HfScInAl (I4/mmm)

HfScInAl was built from Zr2InAl (P4/mmm) by replacing 50% of the Zr by Sc in an ordered pattern, then replacing Zr by Hf.

r2SCAN: meta-GGA DFT (our DFT code), gave the structure
HSE06: hybrid DFT (our DFT code), relaxed for itself
PBEsol: plane-wave DFT (our DFT code), relaxed for itself
PET-OMat-S: machine-learned potential, relaxed for itself

Computing times, on virtual CPUs of a shared AMD EPYC server
Method | k-points | One run
r2SCAN (our DFT code) | 8×8×8 | 67 s on 1 CPU
r2SCAN (VASP) | 8×8×8 | not given
PBEsol (our DFT code) | 8×8×8 | 47 s on 1 CPU
r2SCAN (our DFT code, second run) | 8×8×8 | 35 s on 1 CPU
HSE06 (our DFT code) | 7×7×7 | 30 s on 8 CPUs
PET-OMat-S | n/a | under 1 s on 1 CPU
One run is the wall time to compute the 8-atom cell from scratch, at fixed geometry with those k-points, plus any analysis of its bands, orbitals and charges, which differs between methods.

HSE06 tends to make a metal's bands too wide and its moments too large, so a GGA is often nearer to measurement. The density of states is a broadened average over interpolated bands, and can be 20% or more from the value at the Fermi level itself.

data_HfScInAl
_symmetry_space_group_name_H-M 'I4/mmm'
_symmetry_Int_Tables_number 139
_cell_length_a 4.363
_cell_length_b 4.363
_cell_length_c 17.037
_cell_angle_alpha 90
_cell_angle_beta 90
_cell_angle_gamma 90
loop_
_atom_site_label
_atom_site_fract_x
_atom_site_fract_y
_atom_site_fract_z
Al1 0 0.5 0.25
Sc1 0 0 0.1354
Hf1 0 0 0.369
In1 0 0.5 0

At 0 K, r2SCAN finds no imaginary vibration at the zone centre.

Property | r2SCAN | HSE06 | PBEsol | PET-OMat-S
Formation energy (eV/atom) | −0.375 | −0.356 | −0.352 | −0.307
Volume per atom (Å³) | 20.27 | 20.42 | 19.77 | 20.57
Bulk modulus (GPa) | n/a | 91 | 94 | 83
Density of states at E_F (states/eV per atom) | 0.87 | 0.69 | 0.95 | n/a
Shear modulus (GPa) | n/a | 46 | 50 | 42
Debye temperature from elasticity (K) | n/a | 303 | 312 | 291
Highest phonon at Γ (cm⁻¹) | 306 | 302 | 305 | 289

It has no band gap in r2SCAN, and the states at the Fermi level are mainly Hf d and Sc d. It has none in HSE06 either.